Computed properties of Al4Se3S2 (C2/m)

This crystal was modelled from In4Se3S2 (C2/m) by replacing In by Al.

The geometry is from r2SCAN (VASP, 450 eV cutoff) under symmetry constraints. Values from the machine-learned potential PET-OMat-S follow a separate relaxation.

Computing times, on virtual CPUs of a shared Intel Xeon server
Method | k-points | One run
r2SCAN (VASP) | 8×8×8 | not given
r2SCAN (GPAW) | 8×8×8 | 13 min on 8 CPUs
TM (VASP) | 8×8×8 | not given
PET-OMat-S | n/a | under 1 s on 1 CPU
One run is the wall time to compute the 9-atom cell from scratch, at fixed geometry with those k-points, plus any analysis of its bands, orbitals and charges, which differs between methods.

The formation energy's elemental references include the S8 molecule. The density of states is a broadened average over interpolated bands, and can be 20% or more from the value at the Fermi level itself.

The crystal is monoclinic (C2/m). Its primitive cell in extended XYZ format, in Å:
9
Lattice="0 -3.6614 0 -6.2051 1.8307 -0.0041 -1.4517 1.8307 -7.7605" pbc="T T T"
S -5.783 0 -3.018
S -1.873 0 -4.747
Se 0 0 0
Se -2.842 -1.831 -1.584
Se -4.815 1.831 -6.18
Al -6.639 0 -5.263
Al -1.018 0 -2.501
Al -3.214 0 -6.955
Al -4.443 0 -0.809

Method | Formation energy (eV/atom) | Volume per atom (Å³) | Bulk modulus (GPa) | Density of states at E_F (states/eV per atom)
r2SCAN | −0.812 | 19.59 | n/a | 0.21
PET-OMat-S | −0.712 | 20.01 | 55 | n/a

It has no band gap in r2SCAN.

At 0 K, PET-OMat-S finds no imaginary vibration in a supercell of 36 atoms.